Computed properties of HgAsSe3 (C2/m)

HgAsSe3 was modelled from ZnNTe3 (C2/m; itself made from ZnPS3 by substitution) by replacing Te by Se, then replacing Zn by Hg, then replacing N by As.

PBE+D3(BJ): plane-wave DFT (VASP), gave the structure
r2SCAN: meta-GGA DFT (VASP), at the PBE+D3(BJ) geometry

Computing times, on virtual CPUs of a shared server
Method | k-points | One run
PBE+D3(BJ) (VASP) | 6×6×5 | 4.7 min on 2 CPUs
r2SCAN (VASP) | 6×6×5 | 4.6 min on 6 CPUs
One run is the wall time to compute the 10-atom cell from scratch, at fixed geometry with those k-points, plus any analysis of its bands, orbitals and charges, which differs between methods.

The cell's proportions changed by 27% as it relaxed. A machine-learned potential finds that this structure, once disturbed, distorts and gains at least 31 meV per atom. Spin-orbit coupling is left out of the properties listed below, though the crystal holds Hg.

The crystal is monoclinic (C2/m). Its primitive cell in POSCAR format:
HgAsSe3
1.0
3.2999 -5.7539 0.4602
3.2999 5.7539 0.4602
-1.2081 0 6.616
As Hg Se
2 2 6
Direct
0.9976 0.9976 0.8121
0.0024 0.0024 0.1879
0.6715 0.3285 0
0.3285 0.6715 0
0.6573 0.996 0.7173
0.004 0.3427 0.2827
0.6643 0.6643 0.2694
0.3357 0.3357 0.7306
0.3427 0.004 0.2827
0.996 0.6573 0.7173

Hg has 6 Se at 2.85 to 2.95 Å.

Property | Method and value
Band gap (eV) | PBE+D3(BJ) gives 0.00, r2SCAN gives 0.21
Formation energy (eV/atom) | PBE+D3(BJ) gives 0.013
Volume per atom (Å³) | PBE+D3(BJ) gives 25.76

It has no band gap in PBE+D3(BJ).

Local-orbital vdW-DF-cx in the program SIESTA relaxes the crystal into a higher symmetry, or very nearly so.